Computed properties of La2CSe (P63/mmc)

This crystal was built from Y2CSe (P63/mmc) by replacing Y by La.

Structure relaxed by r2SCAN in our DFT code. Relaxed separately: the hybrid HSE06 (our DFT code), PBEsol (our DFT code) and the machine-learned potential PET-OMAD-S.

Computing times, on virtual CPUs of a shared AMD EPYC server
Method | k-points | One run
r2SCAN (our DFT code) | 12×12×3 | 55 s on 1 CPU
r2SCAN (VASP) | 12×12×3 | not given
PBEsol (our DFT code) | 12×12×3 | 36 s on 1 CPU
r2SCAN+D3(BJ)-ATM+SOC (our DFT code) | 12×12×3 | 51 s on 2 CPUs
mBEEF (VASP) | 12×12×3 | not given
HSE06 (our DFT code) | 11×11×3 | 35 s on 8 CPUs
HSE12s (our DFT code) | 11×11×3 | 37 s on 8 CPUs
PET-OMAD-S | n/a | under 1 s on 1 CPU
One run is the wall time to compute the 8-atom cell from scratch, at fixed geometry with those k-points, plus any analysis of its bands, orbitals and charges, which differs between methods.

A machine-learned potential finds that this structure, once disturbed, distorts and gains at least 8 meV per atom. The formation energy's elemental references include diamond-cubic C.

The crystal is hexagonal, P63/mmc (No. 194), with a = 4.031 Å, c = 14.256 Å. Its sites are C 2a (0, 0, 0); Se 2c (1/3, 2/3, 1/4); La 4f (2/3, 1/3, 0.1023). La has 3 C at 2.75 and 3 Se at 3.14 Å.

At 0 K, PBEsol finds it unstable, with imaginary vibration at the zone centre (down to 131i cm⁻¹).

Property | Method and value
Band gap (eV) | r2SCAN gives 0.20, HSE06 gives 0.54, PBEsol gives 0.00
Formation energy (eV/atom) | r2SCAN gives −1.231, HSE06 gives −1.149, PBEsol gives −0.957, PET-OMAD-S gives −0.898
Volume per atom (Å³) | r2SCAN gives 25.07, HSE06 gives 24.85, PBEsol gives 24.08, PET-OMAD-S gives 24.19
Bulk modulus (GPa) | PBEsol gives 83, PET-OMAD-S gives 81
Harmonic-mean electron mass (m_e) | HSE06 gives 0.264
Harmonic-mean hole mass (m_e) | HSE06 gives 0.44
Shear modulus (GPa) | PBEsol gives 42, PET-OMAD-S gives 29
Debye temperature from elasticity (K) | PBEsol gives 297, PET-OMAD-S gives 248

The r2SCAN gap is so narrow that the bands may be crossed or inverted. mBEEF in the program VASP disagrees on the harmonic-mean hole mass, giving 0.71 m_e.